Relaxed structures: NaFe2Sb2

Films of NaFe2Sb2 with (100) faces were cut to different thicknesses. Each has the bulk's composition, and bare surfaces. Indices refer to the conventional cell of the ordered crystal (I4/mmm). The in-plane lattice was held at the bulk's, and all atoms relaxed.

The (100) surface of NaFe2Sb2 (I4/mmm), 3.5 Å film, spin-polarized, relaxed in PBEsol (VASP):
10
Lattice="17.0414 0 0 0 3.4685 0 0 0 14.7343" pbc="T T F"
Sb 2.645 1.734 5.97
Sb 14.397 1.734 5.97
Na 0 0 6.316
Fe 4.44 0 6.635
Fe 12.601 0 6.635
Fe 4.081 1.734 8.1
Fe 12.961 1.734 8.1
Na 8.521 1.734 8.418
Sb 5.876 0 8.765
Sb 11.165 0 8.765

The (100) surface of NaFe2Sb2 (I4/mmm), 5.2 Å film, spin-polarized, relaxed in PBEsol (VASP):
15
Lattice="17.0414 0 0 0 3.4685 0 0 0 16.4686" pbc="T T F"
Sb 2.376 1.734 6.643
Na 8.521 1.734 6.585
Sb 14.665 1.734 6.643
Fe 4.248 0 6.716
Fe 12.793 0 6.716
Na 0 0 8.234
Sb 6.406 0 8.234
Sb 10.635 0 8.234
Fe 4.468 1.734 8.234
Fe 12.573 1.734 8.234
Fe 4.248 0 9.752
Fe 12.793 0 9.752
Sb 2.376 1.734 9.826
Sb 14.665 1.734 9.826
Na 8.521 1.734 9.883

The (100) surface of NaFe2Sb2 (I4/mmm), 6.9 Å film, spin-polarized, relaxed in PBEsol (VASP):
20
Lattice="17.0414 0 0 0 3.4685 0 0 0 18.2029" pbc="T T F"
Sb 2.634 1.734 6.212
Sb 14.407 1.734 6.212
Fe 4.459 0 6.626
Fe 12.582 0 6.626
Na 0 0 7.125
Na 8.521 1.734 7.17
Fe 4.359 1.734 8.203
Fe 12.682 1.734 8.203
Sb 6.276 0 8.542
Sb 10.765 0 8.542
Sb 2.244 1.734 9.66
Sb 14.797 1.734 9.66
Fe 4.161 0 10
Fe 12.88 0 10
Na 0 0 11.033
Na 8.521 1.734 11.078
Fe 4.062 1.734 11.577
Fe 12.98 1.734 11.577
Sb 5.887 0 11.99
Sb 11.155 0 11.99
